Monoclinic Co8Pt2Mn5Cu from first principles

This crystal was built from Co4PtCu3 (R3m; itself made from Cu by substitution) by replacing 83.3% of the Cu by Mn in an ordered pattern.

How was it computed?
The DFT code relaxed the cell in PBEsol, with the DFT code's soft PAW datasets, plane waves to 420 eV, Gaussian smearing of 0.1 eV. A copy was also relaxed with the machine-learned potential MACE-MPA-0 and r2SCAN.

Computing times, on virtual CPUs of a shared AMD EPYC server
Method | k-points | One run
PBEsol | 13×8×2 | 2.8 min on 6 CPUs
r2SCAN | 13×8×2 | 1.9 min on 8 CPUs
MACE-MPA-0 | n/a | under 1 s on 1 CPU
One run is the wall time to compute the 16-atom cell from scratch, at fixed geometry with those k-points, plus any analysis of its bands, orbitals and charges, which differs between methods.

The formation energy's elemental references include antiferromagnetic fcc Mn. The spins were started parallel, and another order may lie lower.

Where are the atoms?
Monoclinic, Pm (No. 6), with a = 4.421 Å, b = 2.568 Å, c = 16.351 Å, β = 94.9°
Co 1b (0.127, 1/2, 0.8634), 1a (0.624, 0, 0.8635), 1a (0.245, 0, 0.7467), 1b (0.755, 1/2, 0.7463), 1a (0.123, 0, 0.3750), 1b (0.625, 1/2, 0.3754), 1a (0.744, 0, 0.2580), 1b (0.252, 1/2, 0.2563)
Mn 1a (0.884, 0, 0.6215), 1b (0.389, 1/2, 0.6261), 1b (0.982, 1/2, 0.4986), 1b (0.880, 1/2, 0.1370), 1a (0.378, 0, 0.1345)
Cu 1a (0.485, 0, 0.4981)
Pt 1a (0.004, 0, 0.0001), 1b (0.504, 1/2, 0.9994)

What is known of its stability?
At 0 K, MACE-MPA-0 finds no imaginary vibration at the zone centre. In PBEsol it is unstable against its elements.

What does the calculation predict?
Property | Method and value
Formation energy (eV/atom) | MACE-MPA-0 gives 0.100
Spin moment per atom (μB) | r2SCAN gives 2.14
Volume per atom (Å³) | MACE-MPA-0 gives 12.43
Bulk modulus (GPa) | MACE-MPA-0 gives 128

The hybrid HSE06 in a DFT program has no result, as its electronic state failed the program's own checks.